Relaxed structures: Mo2Ge3

One point defect at a time was put into Mo2Ge3: Ge vacancy (site 3 of 3); Ge interstitial; Mo interstitial. The perfect cell has 30 atoms. Its lattice was held, and the atoms relaxed.

Mo2Ge3 (C2/m), relaxed in PBEsol:
{"group": "C2/m", "cell": {"a": 13.125, "b": 3.149, "c": 9.494, "beta": 122.35}, "sites": [["Ge", "4i", 0.0638, 0.5, 0.2888], ["Ge", "4i", 0.1013, 0, 0.6258], ["Ge", "4i", 0.1106, 0, 0.0534], ["Mo", "4i", 0.1703, 0.5, 0.8797], ["Mo", "4i", 0.2466, 0, 0.3846]]}

A neutral Ge vacancy (site 3 of 3) in Mo2Ge3 (C2/m), 30-atom cell, relaxed in r2SCAN:
29
Lattice="6.5627 4.7921 0.1214 -6.5627 4.7921 -0.1214 1.3134 -4.7921 8.0976" pbc="T T T"
Ge -5.387 4.763 0.336
Ge 1.168 3.195 0.474
Ge 1.176 6.419 0.457
Mo -2.853 4.83 0.889
Mo 3.712 3.195 1.014
Mo 3.71 6.352 1.01
Ge -0.718 1.621 2.374
Ge 5.938 3.195 2.381
Ge -0.718 4.768 2.374
Ge -3.454 3.195 2.759
Ge 3.267 1.636 3.081
Ge 3.267 4.753 3.081
Mo 1.194 0.005 3.19
Mo 1.167 3.195 3.161
Mo 1.194 6.384 3.19
Mo 0.051 -1.597 5.007
Ge -1.985 0.099 5.012
Mo 0.147 1.544 4.963
Mo 0.147 4.846 4.963
Ge 4.578 1.498 5.134
Ge -4.536 1.65 5.667
Ge 2.027 -0.052 5.788
Ge 2.023 3.195 5.764
Mo -2.371 -1.597 7.014
Mo -2.358 1.566 7.099
Mo 4.205 0.032 7.221
Ge 0.178 1.613 7.621
Ge 0.147 -1.597 7.685
Ge 6.74 -0.015 7.743

A neutral Ge vacancy (site 3 of 3) in Mo2Ge3 (C2/m), 30-atom cell, relaxed in PBEsol:
29
Lattice="6.5612 4.7241 0.1292 -6.5612 4.7241 -0.1292 1.3236 -4.7241 8.048" pbc="T T T"
Ge -5.381 4.72 0.334
Ge 1.175 3.149 0.474
Ge 1.18 6.303 0.464
Mo -2.863 4.747 0.879
Mo 3.722 3.149 1.006
Mo 3.698 6.276 1.008
Ge -0.734 1.588 2.354
Ge 5.913 3.149 2.401
Ge -0.734 4.711 2.354
Ge -3.373 3.149 2.851
Ge 3.263 1.61 3.053
Mo 1.17 3.149 3.137
Ge 3.263 4.689 3.053
Mo 1.205 0.006 3.165
Mo 1.205 6.293 3.165
Mo 0.132 1.536 4.935
Mo 0.132 4.762 4.935
Mo 0.048 -1.575 4.981
Ge -1.981 0.084 4.965
Ge 4.581 1.491 5.095
Ge -4.507 1.62 5.602
Ge 2.054 -0.045 5.731
Ge 2.033 3.149 5.731
Mo -2.365 -1.575 6.975
Mo -2.344 1.564 7.029
Mo 4.217 0.011 7.158
Ge 0.159 -1.575 7.625
Ge 0.186 1.578 7.578
Ge 6.748 -0.003 7.707

A neutral Ge interstitial in Mo2Ge3 (C2/m), 30-atom cell, relaxed in r2SCAN:
31
Lattice="6.5627 4.7921 0.1214 -6.5627 4.7921 -0.1214 1.3134 -4.7921 8.0976" pbc="T T T"
Ge 1.209 3.195 0.314
Ge -5.337 4.699 0.315
Ge 1.226 6.482 0.436
Mo -2.85 1.616 0.969
Mo -2.85 4.774 0.969
Mo 3.682 3.195 1.158
Ge -0.657 1.658 2.423
Ge 5.929 3.195 2.429
Ge -0.657 4.732 2.423
Ge -3.361 3.195 2.905
Mo 1.279 3.195 3.013
Mo 1.221 0.006 3.108
Ge 3.278 1.573 3.081
Ge 3.278 4.816 3.081
Mo 1.221 6.384 3.108
Mo 0.051 -1.597 4.937
Ge -2.057 3.195 4.926
Ge -1.973 0.003 5.006
Mo 0.037 1.591 5.006
Mo 0.037 4.799 5.006
Ge 4.589 1.595 5.127
Ge 2.073 3.195 5.49
Ge -4.597 1.577 5.575
Ge 1.965 0.02 5.697
Ge -0.375 3.195 6.91
Mo -2.418 1.561 6.991
Mo 4.144 0.037 7.112
Mo 4.102 3.195 7.093
Ge 0.068 -1.597 7.628
Ge 0.294 1.028 7.71
Ge 6.857 0.57 7.832

A neutral Ge interstitial in Mo2Ge3 (C2/m), 30-atom cell, relaxed in PBEsol:
31
Lattice="6.5612 4.7241 0.1292 -6.5612 4.7241 -0.1292 1.3236 -4.7241 8.048" pbc="T T T"
Ge 1.202 3.149 0.332
Ge -5.337 4.64 0.315
Ge 1.224 6.383 0.444
Mo -2.86 1.588 0.957
Mo -2.86 4.711 0.957
Mo 3.674 3.149 1.147
Ge -0.691 1.625 2.413
Ge 5.894 3.149 2.436
Ge -0.691 4.674 2.413
Ge -3.366 3.149 2.891
Mo 1.267 3.149 2.995
Mo 1.22 0.009 3.08
Ge 3.27 1.554 3.075
Ge 3.27 4.745 3.075
Mo 1.22 6.29 3.08
Mo 0.062 -1.575 4.918
Ge -2.036 3.149 4.886
Ge -1.958 -0.003 4.966
Mo 0.048 1.564 4.974
Mo 0.048 4.735 4.974
Ge 4.604 1.578 5.096
Ge -4.546 1.566 5.503
Ge 2.097 3.149 5.46
Ge 2.016 0.008 5.632
Ge -0.342 3.149 6.881
Mo -2.395 1.538 6.951
Mo 4.166 0.036 7.08
Mo 4.111 3.149 7.06
Ge 0.066 -1.575 7.576
Ge 0.317 0.984 7.649
Ge 6.878 0.591 7.778

A neutral Mo interstitial in Mo2Ge3 (C2/m), 30-atom cell, relaxed in r2SCAN:
31
Lattice="6.5627 4.7921 0.1214 -6.5627 4.7921 -0.1214 1.3134 -4.7921 8.0976" pbc="T T T"
Ge -5.289 4.638 -0.091
Ge 1.191 2.858 0.14
Ge 1.191 6.417 0.14
Mo 5.383 4.638 0.96
Mo -3.007 1.984 1.208
Mo 3.556 2.499 1.329
Mo -3.045 4.638 1.289
Ge -0.722 1.887 2.472
Mo 0.856 -0.155 2.644
Ge 5.84 2.596 2.593
Mo 1.427 3.236 2.741
Ge -0.784 4.638 2.673
Mo 1.427 6.039 2.741
Ge 3.553 4.638 2.886
Ge -3.708 3.189 3.481
Ge 2.854 1.294 3.602
Mo 0.292 -1.762 4.898
Ge -1.717 -0.155 4.854
Mo 0.292 1.453 4.898
Ge -1.876 3.115 5.087
Ge 4.687 1.368 5.208
Ge -4.364 1.304 5.329
Mo 0.117 4.638 5.284
Ge 2.198 3.179 5.45
Ge 2.065 -0.155 6.035
Mo -2.259 1.404 6.924
Mo 4.304 3.079 7.045
Ge -0.03 -3.086 7.205
Ge -0.03 2.776 7.205
Ge -0.126 -0.155 7.376
Mo 4.251 -0.155 7.414

A neutral Mo interstitial in Mo2Ge3 (C2/m), 30-atom cell, relaxed in PBEsol:
31
Lattice="6.5612 4.7241 0.1292 -6.5612 4.7241 -0.1292 1.3236 -4.7241 8.048" pbc="T T T"
Ge 1.168 2.84 0.159
Ge 1.168 6.303 0.159
Mo 5.364 4.572 0.958
Mo -3.024 1.956 1.191
Mo -3.051 4.572 1.246
Mo 3.538 2.464 1.32
Ge -0.762 1.844 2.487
Mo 0.862 -0.152 2.604
Ge 5.799 2.575 2.616
Ge -0.786 4.572 2.605
Mo 1.398 3.167 2.757
Mo 1.398 5.976 2.757
Ge 3.518 4.572 2.878
Ge -3.694 3.161 3.441
Ge 2.867 1.259 3.57
Ge -1.718 -0.152 4.818
Mo 0.306 -1.728 4.88
Mo 0.306 1.423 4.88
Ge -1.849 3.07 5.037
Ge 4.712 1.349 5.167
Ge -4.327 1.29 5.295
Mo 0.144 4.572 5.254
Ge 2.234 3.129 5.424
Ge 2.138 -0.152 5.963
Mo -2.248 1.39 6.882
Mo 4.313 3.029 7.011
Ge 0.005 -3.019 7.17
Ge 0.005 2.714 7.17
Ge -0.081 -0.152 7.328
Mo 4.298 -0.152 7.373
Ge -3.996 -0.152 7.924
